Relaxed structures: Ge6SSe4Te

In Ge6SSe4Te, every Ge atom was replaced by Cd, Sn or Pb. Each began in the structure of Ge6SSe4Te, and the atoms and the lattice relaxed within its symmetry.

Ge6SSe4Te (P3m1), relaxed in rSCAN (GPAW):
{"group": "P3m1", "cell": {"a": 3.936, "c": 21.327}, "sites": [["Ge", "1a", 0, 0, 0.4985], ["Ge", "1a", 0, 0, 0.9854], ["Ge", "1b", "1/3", "2/3", 0.1513], ["Ge", "1b", "1/3", "2/3", 0.6662], ["Ge", "1c", "2/3", "1/3", 0.3159], ["Ge", "1c", "2/3", "1/3", 0.8202], ["S", "1a", 0, 0, 0.7656], ["Se", "1a", 0, 0, 0.2545], ["Se", "1b", "1/3", "2/3", 0.9234], ["Se", "1c", "2/3", "1/3", 0.0894], ["Se", "1c", "2/3", "1/3", 0.604], ["Te", "1b", "1/3", "2/3", 0.4256]]}

Cd6SSe4Te (P3m1), unstable to distortion according to a learned potential, relaxed in r2SCAN (VASP):
{"group": "P3m1", "cell": {"a": 4.038, "c": 19.93}, "sites": [["Cd", "1a", 0, 0, 0.5143], ["Cd", "1a", 0, 0, 0.9946], ["Cd", "1b", "1/3", "2/3", 0.1587], ["Cd", "1b", "1/3", "2/3", 0.6786], ["Cd", "1c", "2/3", "1/3", 0.3232], ["Cd", "1c", "2/3", "1/3", 0.8308], ["S", "1a", 0, 0, 0.7536], ["Se", "1a", 0, 0, 0.2425], ["Se", "1b", "1/3", "2/3", 0.9125], ["Se", "1c", "2/3", "1/3", 0.0775], ["Se", "1c", "2/3", "1/3", 0.5949], ["Te", "1b", "1/3", "2/3", 0.4187]]}

Cd6SSe4Te (P3m1), unstable to distortion according to a learned potential, relaxed in PBEsol (VASP):
{"group": "P3m1", "cell": {"a": 3.987, "c": 19.807}, "sites": [["Cd", "1a", 0, 0, 0.5157], ["Cd", "1a", 0, 0, 0.9942], ["Cd", "1b", "1/3", "2/3", 0.1577], ["Cd", "1b", "1/3", "2/3", 0.6798], ["Cd", "1c", "2/3", "1/3", 0.322], ["Cd", "1c", "2/3", "1/3", 0.8309], ["S", "1a", 0, 0, 0.7536], ["Se", "1a", 0, 0, 0.2425], ["Se", "1b", "1/3", "2/3", 0.9123], ["Se", "1c", "2/3", "1/3", 0.0774], ["Se", "1c", "2/3", "1/3", 0.5951], ["Te", "1b", "1/3", "2/3", 0.4188]]}

Pb6SSe4Te (P3m1), relaxed in rSCAN (GPAW):
{"group": "P3m1", "cell": {"a": 4.382, "c": 21.471}, "sites": [["Pb", "1a", 0, 0, 0.5112], ["Pb", "1a", 0, 0, 0.9948], ["Pb", "1b", "1/3", "2/3", 0.1601], ["Pb", "1b", "1/3", "2/3", 0.6763], ["Pb", "1c", "2/3", "1/3", 0.325], ["Pb", "1c", "2/3", "1/3", 0.8294], ["S", "1a", 0, 0, 0.7538], ["Se", "1a", 0, 0, 0.244], ["Se", "1b", "1/3", "2/3", 0.9133], ["Se", "1c", "2/3", "1/3", 0.0788], ["Se", "1c", "2/3", "1/3", 0.5943], ["Te", "1b", "1/3", "2/3", 0.419]]}

Sn6SSe4Te (P3m1), held on the lattice of Ge6SSe4Te, relaxed in r2SCAN (VASP):
{"group": "P3m1", "cell": {"a": 3.94, "c": 21.357}, "sites": [["S", "1a", 0, 0, 0.7532], ["Se", "1a", 0, 0, 0.2432], ["Se", "1b", "1/3", "2/3", 0.9118], ["Se", "1c", "2/3", "1/3", 0.0778], ["Se", "1c", "2/3", "1/3", 0.595], ["Sn", "1a", 0, 0, 0.5115], ["Sn", "1a", 0, 0, 0.9951], ["Sn", "1b", "1/3", "2/3", 0.1606], ["Sn", "1b", "1/3", "2/3", 0.6769], ["Sn", "1c", "2/3", "1/3", 0.3262], ["Sn", "1c", "2/3", "1/3", 0.8296], ["Te", "1b", "1/3", "2/3", 0.419]]}

Sn6SSe4Te (P3m1), held on the lattice of Ge6SSe4Te, relaxed in PBEsol (VASP):
{"group": "P3m1", "cell": {"a": 3.935, "c": 19.882}, "sites": [["S", "1a", 0, 0, 0.7534], ["Se", "1a", 0, 0, 0.2425], ["Se", "1b", "1/3", "2/3", 0.911], ["Se", "1c", "2/3", "1/3", 0.0773], ["Se", "1c", "2/3", "1/3", 0.5965], ["Sn", "1a", 0, 0, 0.5132], ["Sn", "1a", 0, 0, 0.9943], ["Sn", "1b", "1/3", "2/3", 0.1599], ["Sn", "1b", "1/3", "2/3", 0.6786], ["Sn", "1c", "2/3", "1/3", 0.3252], ["Sn", "1c", "2/3", "1/3", 0.8287], ["Te", "1b", "1/3", "2/3", 0.4193]]}
